Crystal record: CsMnFeCl6 (P-31m)

CsMnFeCl6 was derived from CsMnVCl6 (P312) by replacing V by Fe, then rearranging the Fe and Mn atoms into a pattern of space group P-31m.

Structure relaxed by r2SCAN in our DFT code. Relaxed separately: PBEsol (our DFT code).

Computing times, on virtual CPUs of a shared AMD EPYC server
Method | k-points | One run
r2SCAN (our DFT code) | 6×6×2 | 2.1 min on 2 CPUs
r2SCAN (VASP) | 6×6×2 | not given
PBEsol (our DFT code) | 6×6×2 | 2 min on 1 CPU
r2SCAN (our DFT code, second run) | 6×6×2 | 96 s on 2 CPUs
One run is the wall time to compute the 18-atom cell from scratch, at fixed geometry with those k-points, plus any analysis of its bands, orbitals and charges, which differs between methods.

r2SCAN often misses the gap of magnetic compounds like this one. The formation energy's elemental references include antiferromagnetic fcc Mn. Bulk CsMnFeCl6 (P-31m order) was computed with parallel spins. At its relaxed geometry under PBEsol, the lower of two antiparallel starts ends within 15 meV per magnetic atom, so the true order is left open. A review of the runs doubts the band gap, spin moment per atom and formation energy from r2SCAN (our DFT code) and r2SCAN (our DFT code, second run), as the run may have ended in a false, metastable or unconverged electronic or spin state.

The crystal is trigonal (P-31m). Its primitive cell in POSCAR format:
CsMnFeCl6
1.0
6.3798 0 0
-3.1899 5.5251 0
0 0 15.7037
Cl Fe Mn Cs
12 2 2 2
Direct
0.3752 0.0059 0.1633
0.3783 0.0059 0.6596
0.003 0.3782 0.1633
0.003 0.3813 0.6596
0.6307 0.6337 0.1633
0.6276 0.6306 0.6596
0.003 0.6337 0.3367
0.003 0.6306 0.8404
0.6307 0.0059 0.3367
0.6276 0.0059 0.8404
0.3752 0.3782 0.3367
0.3783 0.3813 0.8404
0.6696 0.3393 0.25
0.3363 0.6726 0.25
0.6696 0.3393 0.75
0.3363 0.6726 0.75
0.003 0.0059 0.9957
0.003 0.0059 0.5043

Formation energy (eV/atom): r2SCAN gives −1.538, PBEsol gives −1.187
Spin moment per atom (μB): r2SCAN gives 1.02, PBEsol gives 1.00
Volume per atom (Å³): r2SCAN gives 30.75, PBEsol gives 29.44

It has no band gap in r2SCAN, and the states at the Fermi level are mainly Fe d and Cl p. The hybrid HSE06 in our DFT code has no result, as its electronic state failed the program's own checks. The hybrid HSE12s in our DFT code has no result, as its electronic state failed the program's own checks.

At 0 K, the machine-learned potential MACE-MPA-0 finds it unstable, with imaginary vibration in a supercell of 72 atoms (down to 36i cm⁻¹). In r2SCAN another ordering, of space group P-31c, lies 28 meV/atom lower.